Relaxed structures from a DFT study of W on B's site in BP (F-43m)

They can include metastable forms, forms that only their symmetry keeps from distorting, and reference structures, such as a clean host or a free molecule. Many lattices were held, and may come from another functional.

A supercell with the defect (31 B, 32 P and 1 W atoms, charge +1, net moment 2 μB), relaxed in r2SCAN:
64
Lattice="0 9.0641 0 -9.0641 0 0 0 0 9.0641" pbc="T T T"
B -4.532 0 0.003
W 0 0 0.003
B -2.314 2.314 0.014
B -4.532 4.532 0.003
B 0 4.532 0.003
B -6.75 6.75 0.014
P -3.409 1.133 1.136
P -5.641 3.423 1.138
P -1.133 3.409 1.136
P -3.423 5.641 1.138
P -7.931 5.655 1.136
P -5.655 7.931 1.136
P -7.76 1.304 1.307
P -1.304 7.76 1.307
B -2.314 0.011 2.317
B -4.53 2.268 2.271
B -0.011 2.314 2.317
B -6.796 4.534 2.271
B -2.268 4.53 2.271
B -9.053 6.75 2.317
B -4.534 6.796 2.271
B -6.75 9.053 2.317
P -5.641 1.135 3.427
P -1.133 1.133 3.412
P -7.93 3.423 3.427
P -3.399 3.399 3.402
P -1.135 5.641 3.427
P -5.665 5.665 3.402
P -7.931 7.931 3.412
P -3.423 7.929 3.427
B -4.532 0 4.535
B 0 0 4.535
B -6.796 2.268 4.537
B -2.268 2.268 4.534
B -4.532 4.532 4.535
B 0 4.532 4.535
B -6.796 6.796 4.534
B -2.268 6.796 4.537
P -3.423 1.135 5.644
P -1.135 3.423 5.644
P -7.93 5.641 5.644
P -5.641 7.929 5.644
P -7.931 1.133 5.659
P -5.665 3.399 5.668
P -3.399 5.665 5.668
P -1.133 7.931 5.658
B -6.75 0.011 6.754
B -9.053 2.314 6.753
B -4.534 2.268 6.8
B -6.796 4.53 6.8
B -2.268 4.534 6.8
B -4.53 6.796 6.8
B -0.011 6.75 6.753
B -2.314 9.053 6.753
P -1.304 1.304 7.764
P -7.76 7.76 7.764
P -5.655 1.133 7.934
P -7.931 3.409 7.934
P -3.423 3.423 7.933
P -5.641 5.641 7.933
P -1.133 5.655 7.934
P -3.409 7.931 7.934
B -6.75 2.314 9.057
B -2.314 6.75 9.057

A supercell with the defect (107 B, 108 P and 1 W atoms, charge +1, net moment 2 μB), relaxed in r2SCAN:
216
Lattice="0 13.5962 0 -13.5962 0 0 0 0 13.5962" pbc="T T T"
B -9.056 0 0
B -4.54 0 0
B -6.798 2.269 0
B -2.322 2.321 0.012
B 0 4.54 0
B -4.553 4.553 0.003
B -11.327 6.798 0
B -6.798 6.799 0.001
B -2.269 6.798 0
B -9.043 9.043 0.003
B 0 9.056 0
B -11.275 11.274 0.012
B -6.798 11.327 0
P -7.927 1.135 1.135
P -3.416 1.133 1.135
P -10.16 3.436 1.136
P -5.67 3.404 1.135
P -1.134 3.416 1.134
P -12.461 5.669 1.135
P -7.923 5.674 1.135
P -3.404 5.67 1.135
P -10.193 7.926 1.135
P -5.674 7.923 1.135
P -1.135 7.926 1.135
P -12.463 10.18 1.135
P -7.926 10.192 1.135
P -3.435 10.161 1.137
P -10.181 12.462 1.134
P -5.67 12.461 1.135
P -12.288 1.309 1.313
P -1.3 12.296 1.3
B -6.798 0 2.269
B -2.32 0.009 2.32
B -9.054 2.271 2.27
B -4.539 2.269 2.269
B -0.012 2.321 2.322
B -11.325 4.543 2.27
B -6.798 4.536 2.268
B -2.269 4.539 2.269
B -9.06 6.799 2.268
B -4.535 6.798 2.268
B 0 6.798 2.269
B -11.327 9.058 2.269
B -6.798 9.061 2.268
B -2.271 9.054 2.271
B -13.587 11.276 2.32
B -9.058 11.327 2.269
B -4.542 11.326 2.271
B -11.275 13.584 2.322
P -10.159 1.137 3.437
P -5.67 1.134 3.404
P -1.135 1.133 3.416
P -12.459 3.437 3.437
P -7.926 3.404 3.404
P -3.4 3.399 3.4
P -10.192 5.67 3.404
P -5.665 5.665 3.402
P -1.135 5.67 3.404
P -12.462 7.926 3.404
P -7.931 7.931 3.402
P -3.404 7.926 3.404
P -10.197 10.196 3.4
P -5.67 10.192 3.404
P -1.137 10.161 3.435
P -12.463 12.461 3.416
P -7.926 12.461 3.404
P -3.435 12.459 3.435
B 0 0 4.54
B -11.325 2.271 4.543
B -6.797 2.269 4.535
B -2.269 2.269 4.539
B -9.062 4.534 4.534
B -4.532 4.533 4.532
B -11.327 6.799 4.535
B -6.798 6.798 4.533
B -2.268 6.798 4.535
B -9.063 9.064 4.532
B -4.534 9.062 4.534
B -11.327 11.327 4.539
B -6.798 11.328 4.535
B -2.271 11.326 4.542
B -4.552 0.002 4.552
B -0.003 4.553 4.553
B -13.594 9.044 4.552
B -9.043 13.594 4.553
P -12.461 1.135 5.67
P -7.922 1.135 5.674
P -3.404 1.134 5.67
P -10.192 3.404 5.67
P -5.665 3.401 5.665
P -1.135 3.404 5.67
P -12.461 5.674 5.674
P -7.93 5.666 5.666
P -3.402 5.665 5.665
P -10.195 7.931 5.665
P -5.667 7.93 5.667
P -1.135 7.923 5.674
P -12.462 10.192 5.67
P -7.931 10.195 5.665
P -3.404 10.192 5.67
P -10.193 12.461 5.67
P -5.674 12.461 5.674
P -1.135 12.461 5.67
B -11.327 0 6.798
B -6.798 -0.001 6.798
B -2.269 0 6.798
B -9.06 2.269 6.799
B -4.535 2.269 6.797
B 0 2.269 6.798
B -11.327 4.536 6.799
B -6.798 4.533 6.798
B -2.268 4.536 6.798
B -9.063 6.798 6.798
B -4.533 6.798 6.798
B -0.001 6.799 6.798
B -11.327 9.061 6.797
B -6.798 9.063 6.798
B -2.268 9.061 6.798
B -9.06 11.328 6.798
B -4.535 11.328 6.798
B 0 11.327 6.798
P -10.192 1.134 7.927
P -5.674 1.135 7.922
P -1.135 1.135 7.927
P -12.462 3.404 7.927
P -7.931 3.401 7.931
P -3.404 3.404 7.926
P -10.195 5.665 7.931
P -5.666 5.666 7.93
P -1.135 5.674 7.923
P -12.461 7.922 7.922
P -7.93 7.93 7.93
P -3.402 7.931 7.931
P -10.192 10.192 7.926
P -5.665 10.195 7.931
P -1.135 10.192 7.926
P -12.461 12.461 7.927
P -7.923 12.461 7.923
P -3.404 12.461 7.926
B -9.043 0.002 9.043
B -13.594 4.553 9.043
B -0.003 9.043 9.043
B -4.553 13.594 9.043
B 0 0 9.056
B -11.327 2.27 9.058
B -6.799 2.269 9.06
B -2.27 2.271 9.054
B -9.063 4.533 9.063
B -4.534 4.534 9.062
B -11.327 6.798 9.06
B -6.798 6.798 9.063
B -2.268 6.799 9.06
B -9.062 9.062 9.062
B -4.532 9.064 9.063
B -11.325 11.326 9.054
B -6.798 11.328 9.06
B -2.269 11.327 9.058
P -12.463 1.134 10.181
P -7.927 1.134 10.192
P -3.437 1.137 10.159
P -10.196 3.4 10.196
P -5.67 3.404 10.192
P -1.136 3.436 10.16
P -12.462 5.67 10.192
P -7.931 5.665 10.195
P -3.404 5.67 10.192
P -10.192 7.926 10.192
P -5.665 7.931 10.195
P -1.135 7.926 10.193
P -12.459 10.159 10.159
P -7.926 10.192 10.192
P -3.4 10.196 10.197
P -10.16 12.46 10.16
P -5.67 12.461 10.193
P -1.134 12.462 10.181
B -11.275 0.009 11.275
B -6.798 0 11.327
B -13.587 2.322 11.275
B -9.058 2.27 11.327
B -4.543 2.271 11.325
B -11.327 4.539 11.327
B -6.799 4.536 11.327
B -2.27 4.543 11.325
B -9.06 6.798 11.327
B -4.535 6.799 11.327
B 0 6.798 11.327
B -11.325 9.053 11.325
B -6.797 9.061 11.327
B -2.269 9.058 11.327
B -9.054 11.326 11.325
B -4.539 11.327 11.327
B -0.012 11.274 11.275
B -2.322 13.584 11.275
P -1.313 1.309 12.288
P -12.288 12.283 12.288
P -10.181 1.134 12.463
P -5.67 1.135 12.461
P -12.463 3.416 12.463
P -7.927 3.404 12.462
P -3.437 3.437 12.459
P -10.192 5.67 12.462
P -5.674 5.674 12.461
P -1.135 5.669 12.461
P -12.461 7.926 12.461
P -7.922 7.922 12.461
P -3.404 7.926 12.462
P -10.159 10.159 12.459
P -5.67 10.192 12.462
P -1.135 10.18 12.463
P -7.927 12.461 12.461
P -3.416 12.461 12.463
W -13.586 0.01 13.586
B -11.275 2.322 13.587
B -9.043 4.553 13.594
B -4.552 9.044 13.594
B -2.32 11.276 13.587

A supercell with the defect (31 B, 32 P and 1 W atoms, charge +1, net moment 2 μB), relaxed in HSE06 with r2SCAN's correction to the forces for the k-mesh:
64
Lattice="0 9.0329 0 -9.0329 0 0 0 0 9.0329" pbc="T T T"
B -2.305 2.308 0.011
B -4.515 4.518 -0.001
B -6.725 6.728 0.011
P -3.398 1.128 1.131
P -5.622 3.411 1.132
P -1.131 3.396 1.131
P -7.905 5.634 1.131
P -3.413 5.62 1.132
P -5.637 7.902 1.131
P -7.731 1.302 1.304
P -1.304 7.729 1.304
B -2.305 0.013 2.305
B -4.514 2.261 2.258
B -0.011 2.308 2.305
B -6.772 4.519 2.258
B -2.259 4.517 2.259
B -9.02 6.728 2.305
B -4.516 6.774 2.259
B -6.725 9.022 2.305
P -5.623 1.129 3.413
P -1.131 1.128 3.398
P -7.904 3.41 3.413
P -3.389 3.386 3.389
P -5.647 5.644 3.389
P -1.132 5.62 3.413
P -7.905 7.902 3.398
P -3.413 7.901 3.413
B -9.032 0.001 4.515
B -4.515 0.001 4.515
B -6.772 2.261 4.516
B -2.258 2.261 4.514
B -4.515 4.518 4.515
B 0.001 4.518 4.515
B -6.772 6.775 4.514
B -2.259 6.774 4.516
P -7.905 1.128 5.637
P -3.413 1.129 5.623
P -5.647 3.386 5.647
P -1.132 3.41 5.622
P -7.904 5.62 5.623
P -3.389 5.644 5.647
P -5.622 7.901 5.622
P -1.131 7.902 5.637
B -6.725 0.013 6.725
B -9.02 2.308 6.725
B -0.011 6.728 6.725
B -2.305 9.022 6.725
B -4.516 2.261 6.772
B -6.772 4.517 6.772
B -2.258 4.519 6.772
B -4.514 6.775 6.772
P -1.304 1.302 7.731
P -7.731 7.729 7.731
P -5.637 1.128 7.905
P -7.905 3.396 7.905
P -3.413 3.41 7.904
P -5.623 5.62 7.904
P -1.131 5.634 7.905
P -3.398 7.902 7.905
W -9.031 0.002 9.031
B -4.515 0.001 9.032
B -6.725 2.308 9.02
B -9.032 4.518 9.032
B -2.305 6.728 9.02

A supercell with the defect (31 B, 32 P and 1 W atoms, charge +1, net moment 2 μB), relaxed in PBEsol with r2SCAN's correction to the forces for the k-mesh:
64
Lattice="0 9.0421 0 -9.0421 0 0 0 0 9.0421" pbc="T T T"
B -2.307 2.31 0.013
B -6.732 6.735 0.013
P -3.402 1.129 1.132
P -5.629 3.413 1.135
P -1.131 3.399 1.131
P -7.913 5.64 1.132
P -3.416 5.626 1.135
P -5.643 7.911 1.131
P -7.74 1.302 1.307
P -1.303 7.739 1.303
B -2.307 0.016 2.307
B -4.518 2.263 2.261
B -0.013 2.31 2.307
B -6.779 4.524 2.261
B -2.26 4.521 2.26
B -9.026 6.735 2.307
B -4.521 6.782 2.26
B -6.732 9.029 2.307
P -5.628 1.132 3.417
P -1.131 1.129 3.402
P -7.91 3.414 3.417
P -3.392 3.389 3.392
P -5.653 5.65 3.392
P -1.135 5.626 3.416
P -7.913 7.911 3.402
P -3.416 7.907 3.416
B -9.041 0.001 4.52
B -4.52 0.002 4.52
B -6.779 2.263 4.521
B -2.261 2.263 4.518
B -9.041 4.522 4.52
B -4.52 4.522 4.52
B -6.779 6.781 4.518
B -2.26 6.782 4.521
P -7.914 1.129 5.643
P -3.417 1.132 5.628
P -1.135 3.413 5.629
P -7.91 5.626 5.628
P -5.629 7.907 5.629
P -1.131 7.911 5.643
P -5.653 3.389 5.653
P -3.392 5.65 5.653
B -6.733 0.015 6.733
B -9.027 2.309 6.733
B -0.013 6.735 6.732
B -2.307 9.029 6.732
B -4.521 2.263 6.779
B -6.779 4.521 6.779
B -2.261 4.524 6.779
B -4.518 6.781 6.779
P -1.307 1.302 7.74
P -7.74 7.735 7.74
P -5.642 1.129 7.914
P -7.913 3.4 7.914
P -3.417 3.414 7.91
P -5.628 5.626 7.91
P -1.132 5.64 7.913
P -3.402 7.911 7.913
W -9.039 0.004 9.039
B -4.52 0.001 9.041
B -6.733 2.309 9.027
B -9.041 4.522 9.041
B -4.52 4.522 9.04
B -2.307 6.735 9.026
